Tetragonal Ca2AgAl7 from first principles

This crystal was built from La2AgAl7 (P-4m2) by replacing La by Ca.

We optimised the atoms and lattice with plane-wave r2SCAN in our DFT code, keeping the symmetry. For comparison we relaxed it with PBEsol (our DFT code) and the machine-learned potential PET-MAD-S 1.6.

Computing times, on virtual CPUs of a shared AMD EPYC server
Method | k-points | One run
r2SCAN (our DFT code) | 7×7×3 | 40 s on 1 CPU
PBEsol (our DFT code) | 7×7×3 | 21 s on 1 CPU
r2SCAN+SOC (VASP) | 7×7×3 | not given
OFR2 (VASP) | 7×7×3 | not given
HSE06 (our DFT code) | 7×7×3 | 49 s on 4 CPUs
PET-MAD-S 1.6 | n/a | under 1 s on 1 CPU
One run is the wall time to compute the 10-atom cell from scratch, at fixed geometry with those k-points, plus any analysis of its bands, orbitals and charges, which differs between methods.

The resistivity is only the part that phonons cause in a perfect, ordered crystal, by the Boltzmann equation with harmonic phonons and no thermal expansion. In tests, half of 74 compounds measured 1.1 to 2 times r2SCAN's value, or 1.2 to 2.1 times PBEsol's, in part from their defects. A quarter measured more, carbides often several times as much, and a few about a third less than was computed. The mean over directions is the inverse of the mean conductivity, and is near a polycrystal's value. The density of states is a broadened average over interpolated bands, and can be 20% or more from the value at the Fermi level itself.

The crystal is tetragonal (P-4m2). Its primitive cell in fractional coordinates:
a, b, c = 4.262, 4.262, 11.419 Å; α, β, γ = 90°, 90°, 90°
Al 0.5 0.5 0
Al 0.5 0.5 0.5
Al 0 0 0.5
Al 0 0.5 0.6399
Al 0.5 0 0.3601
Al 0 0.5 0.8642
Al 0.5 0 0.1358
Ag 0 0 0
Ca 0 0.5 0.2475
Ca 0.5 0 0.7525

Property | r2SCAN | PBEsol | PET-MAD-S 1.6
Formation energy (eV/atom) | −0.258 | −0.228 | −0.232
Volume per atom (Å³) | 20.75 | 20.38 | 20.83
Resistivity from phonons at 300 K (mean over directions), in μΩ cm | 14.5 | 14.6 | n/a
Bulk modulus (GPa) | n/a | 64 | 61
Density of states at E_F (states/eV per atom) | 0.18 | 0.20 | n/a
Shear modulus (GPa) | n/a | 38 | 30

It has no band gap in r2SCAN. It has none in HSE06 either.

At 0 K, r2SCAN finds no imaginary vibration in a supercell of 180 atoms.